Relaxed structures: TiCuAl2

In TiCuAl2, every Ti atom was replaced by Co or Mo. Each began in the structure of TiCuAl2, and the atoms and the lattice relaxed within its symmetry.

CoCuAl2 (P4/mmm), relaxed in r2SCAN (our DFT code):
{"group": "P4/mmm", "cell": {"a": 4.104, "c": 2.856}, "sites": [["Al", "2f", 0, 0.5, 0], ["Co", "1d", 0.5, 0.5, 0.5], ["Cu", "1b", 0, 0, 0.5]]}

CoCuAl2 (P4/mmm), relaxed in LDA (GPAW):
{"group": "P4/mmm", "cell": {"a": 4.056, "c": 2.839}, "sites": [["Al", "2f", 0, 0.5, 0], ["Co", "1d", 0.5, 0.5, 0.5], ["Cu", "1b", 0, 0, 0.5]]}

CoCuAl2 (P4/mmm), relaxed in OFR2 (VASP):
{"group": "P4/mmm", "cell": {"a": 4.09, "c": 2.854}, "sites": [["Al", "2f", 0, 0.5, 0], ["Co", "1d", 0.5, 0.5, 0.5], ["Cu", "1b", 0, 0, 0.5]]}

MoCuAl2 (P4/mmm), spin-polarized, relaxed in LDA (GPAW):
{"group": "P4/mmm", "cell": {"a": 3.937, "c": 3.473}, "sites": [["Al", "2f", 0, 0.5, 0], ["Cu", "1b", 0, 0, 0.5], ["Mo", "1d", 0.5, 0.5, 0.5]]}

MoCuAl2 (P4/mmm), spin-polarized, relaxed in OFR2 (VASP):
{"group": "P4/mmm", "cell": {"a": 3.971, "c": 3.502}, "sites": [["Al", "2f", 0, 0.5, 0], ["Cu", "1b", 0, 0, 0.5], ["Mo", "1d", 0.5, 0.5, 0.5]]}

CoCuAl2 (P4/mmm), held on the lattice of TiCuAl2, spin-polarized, relaxed in OFR2 (VASP):
{"group": "P4/mmm", "cell": {"a": 3.908, "c": 3.743}, "sites": [["Al", "2f", 0, 0.5, 0], ["Co", "1d", 0.5, 0.5, 0.5], ["Cu", "1b", 0, 0, 0.5]]}
